Relaxed structures: In2Bi

Films of In2Bi were cut with (10-10) or (11-20) faces. Each has the bulk's composition, and bare surfaces. The in-plane lattice was held at the bulk's, and all atoms relaxed.

In2Bi (P63/mmc), relaxed in PBE (Quantum ESPRESSO) (doubtful: the k-mesh, or the interpolation on it, may be too coarse):
{"group": "P6_3/mmc", "cell": {"a": 5.516, "c": 6.786}, "sites": [["Bi", "2c", "1/3", "2/3", 0.25], ["In", "2a", 0, 0, 0], ["In", "2d", "1/3", "2/3", 0.75]]}

The (10-10) surface of In2Bi (P63/mmc), 9.5 Å film, relaxed in PBE (Quantum ESPRESSO):
12
Lattice="5.516 0 0 0 6.786 0 0 0 20.9369" pbc="T T F"
Bi 0 1.696 6.534
In 0 5.089 7
In 2.758 0.009 7.74
In 2.758 3.384 7.74
In 0 1.696 9.494
Bi 0 5.089 10.205
Bi 2.758 1.696 10.732
In 2.758 5.089 11.442
In 0 3.402 13.197
In 0 6.777 13.197
In 2.758 1.696 13.936
Bi 2.758 5.089 14.403

The (11-20) surface of In2Bi (P63/mmc), 11.0 Å film, relaxed in PBE (Quantum ESPRESSO):
24
Lattice="6.786 0 0 0 9.554 0 0 0 21.2483" pbc="T T F"
Bi 5.089 1.672 6.427
Bi 1.696 7.882 6.427
In 1.696 1.571 6.506
In 0 4.777 6.545
In 3.393 4.777 6.545
In 5.089 7.983 6.506
In 0 0 9.093
In 3.393 0 9.093
In 5.089 3.129 9.192
In 1.696 6.425 9.192
Bi 1.696 3.232 9.292
Bi 5.089 6.322 9.292
Bi 5.089 1.545 11.956
Bi 1.696 8.009 11.956
In 1.696 1.648 12.056
In 5.089 7.906 12.056
In 0 4.777 12.155
In 3.393 4.777 12.155
In 0 0 14.703
In 3.393 0 14.703
In 5.089 3.206 14.743
In 1.696 6.348 14.743
Bi 1.696 3.105 14.822
Bi 5.089 6.449 14.822
